Magnetic moments of Li3AgMn2O6 (C2/m)

The starting structure is that of Li2MnO3 (C2/m), with the Li on one of its sites replaced by Ag.

VASP relaxed the atoms and the lattice in PBE+U, with PBE PAW potentials (Li_sv, O, Mn_pv, Ag), a 520 eV cutoff, Gaussian smearing of 0.05 eV, U = 3.9 eV on Mn d and 5×5×2 k-points along the computed cell's own vectors. r2SCAN was run once at that geometry, with no U, from the same starting spins. The spins are collinear and spin–orbit coupling is left out, so no moment has an orbital part. An atom's moment is the part within a sphere round it, so the atoms' moments needn't add up to the cell's. In a test, such moments on V to Ni lay typically 0.2 to 0.4 μB from measured ordered moments. In a test, a search of spin orders like the one below ended with antiparallel spins for three in four known antiferromagnets, and with parallel ones for seven in eight ferromagnets.

Computing times, on virtual CPUs of a shared Intel Xeon server
Method | k-points | Work | Runs | Total CPU time
PBE+U (VASP) | 5×5×2 | 1 cell of 24 atoms, relaxed | 10 | 2.2 h
r2SCAN (VASP) | 5×5×2 | 1 cell of 24 atoms, fixed geometry | 1 | 68 min
A total includes any relaxation, mostly from another method's geometry, and further runs for band edges, spin states, other properties or references, whose cells and meshes can differ.

The PBE+U formation energy is against the pure elements, each relaxed by the same method but with no U on Mn. It includes the fitted corrections of Wang et al. (2021) that the Materials Project uses: −0.687 eV for each O and −1.668 eV for each Mn. In a test on known compounds, such values lay typically 0.05 eV per atom from measured enthalpies, and over 0.18 in one case of ten. It doesn't show whether the crystal is stable against other compounds.

Property | Method and value
Net spin moment of the 24-atom cell | PBE+U gives 0.00 μB, r2SCAN gives 0.00 μB
Formation energy | PBE+U gives −1.846 eV/atom
Volume | PBE+U gives 9.78 Å³ per atom

In PBE+U the state given has antiparallel spins that cancel, and a gap at the computed k-points. Its spins started with sizes of 5 μB on Mn. The cell was doubled to hold this order. The crystal was first relaxed from a start with parallel spins, and two other patterns of signs were then tried at that geometry. The lower lay 3 meV per atom of Mn below the first state, so it was relaxed in its turn and is the one given. The first had parallel spins, with a net moment of 12.00 μB for this cell. So small a difference leaves the true order open. The relaxation kept the symmetry of the atoms and their starting spins. Any distortions of under 0.02 Å were then averaged out.

The crystal is monoclinic (C2/m). Its 24-atom cell in extended XYZ format, in Å:
24
Lattice="-5.0792 0 0.0626 -2.5396 4.5089 0.0313 -1.5135 0 -10.2282" pbc="T T T"
Li -2.54 0 0.031
Li -4.945 1.493 -7.624
Li -7.484 3.016 -7.593
Li -0.757 0 -5.114
Li -1.648 1.493 -2.541
Li -4.188 3.016 -2.51
O -5.788 0 -9.121
O -4.101 0 -6.127
O -5.676 2.82 -9.094
O -4.213 2.82 -6.155
O -6.753 1.689 -6.123
O -3.136 1.689 -9.125
O -2.491 0 -4.039
O -0.805 0 -1.044
O -2.38 2.82 -4.011
O -5.996 2.82 -1.009
O -3.456 1.689 -1.04
O -4.919 1.689 -3.98
Mn -5.079 1.507 0.063
Mn -2.54 3.002 0.031
Mn -3.296 1.507 -5.083
Mn -5.836 3.002 -5.051
Ag -2.405 0 -7.655
Ag -4.188 0 -2.51

Spin moments in μB, in the same order of atoms:
PBE+U: 0.00 0.00 0.00 0.00 0.00 0.00 −0.06 0.06 −0.10 0.10 0.10 −0.10 0.06 −0.06 0.10 −0.10 −0.10 0.10 3.34 3.34 −3.34 −3.34 0.00 0.00
r2SCAN: 0.00 0.00 0.00 0.00 0.00 0.00 0.00 0.00 −0.02 0.02 0.02 −0.02 0.00 0.00 0.02 −0.02 −0.02 0.02 3.03 3.03 −3.03 −3.03 0.00 0.00